Relaxed structures: Mn3O4

One point defect at a time was put into Mn3O4: Mn vacancy (site 1 of 2); O interstitial. The perfect cell has 28 atoms. Its lattice was held, and the atoms relaxed.

A neutral Mn vacancy (site 1 of 2) in Mn3O4 (I41/amd), 28-atom cell, spin-polarized, not the ground state, relaxed in PBE:
27
Lattice="-5.8143 0 0 0 -5.8143 0 0 0 9.6392" pbc="T T T"
O -1.631 -2.909 1.145
Mn -2.934 -4.388 1.243
O -4.225 -2.909 1.165
Mn -2.934 -1.429 1.243
O -1.707 -0.001 1.424
O -4.2 -0.001 1.699
Mn -0.02 -2.909 2.381
Mn -4.326 -0.001 3.625
Mn -1.419 -0.001 3.56
O -5.788 -4.515 3.735
O -2.887 -4.522 3.673
O -5.788 -1.302 3.735
O -2.887 -1.295 3.673
Mn -2.909 -2.909 4.812
O -4.482 -0.001 5.806
O -4.532 -2.909 5.945
Mn -5.813 -4.36 6.043
O -1.309 -2.909 5.952
Mn -5.813 -1.457 6.043
O -1.265 -0.001 6.024
Mn -2.909 -0.001 7.266
O -0.002 -4.156 8.05
O -0.002 -1.661 8.05
Mn -4.398 -2.909 8.394
Mn -1.439 -2.909 8.392
O -2.926 -4.201 8.481
O -2.926 -1.616 8.481

A neutral O interstitial in Mn3O4 (I41/amd), 28-atom cell, spin-polarized, not the ground state, relaxed in PBE:
29
Lattice="-5.8143 0 0 0 -5.8143 0 0 0 9.6392" pbc="T T T"
O -4.193 -2.935 1.248
O -1.622 -2.935 1.248
Mn -2.907 -1.491 1.185
Mn -2.907 -4.391 1.304
O -4.208 -0.05 1.271
O -1.606 -0.05 1.271
Mn 0 -2.949 2.449
O -2.907 -4.573 3.347
O 0 -1.285 3.548
O 0 -4.598 3.582
Mn -4.346 -0.065 3.565
Mn -1.468 -0.065 3.565
O -2.907 -1.379 3.746
Mn -2.907 -2.865 5.166
O -4.675 -2.799 5.586
O -1.14 -2.799 5.586
Mn 0 -4.319 5.83
Mn 0 -1.345 5.93
O -4.519 -5.765 5.978
O -1.296 -5.765 5.978
O -2.907 -3.734 6.867
Mn -2.907 -5.62 7.329
O 0 -1.661 8.325
O 0 -4.219 8.376
Mn -4.327 -2.958 8.416
Mn -1.487 -2.958 8.416
O -2.907 -1.591 8.469
O -2.907 -4.349 9.079
Mn 0 -0.047 9.601
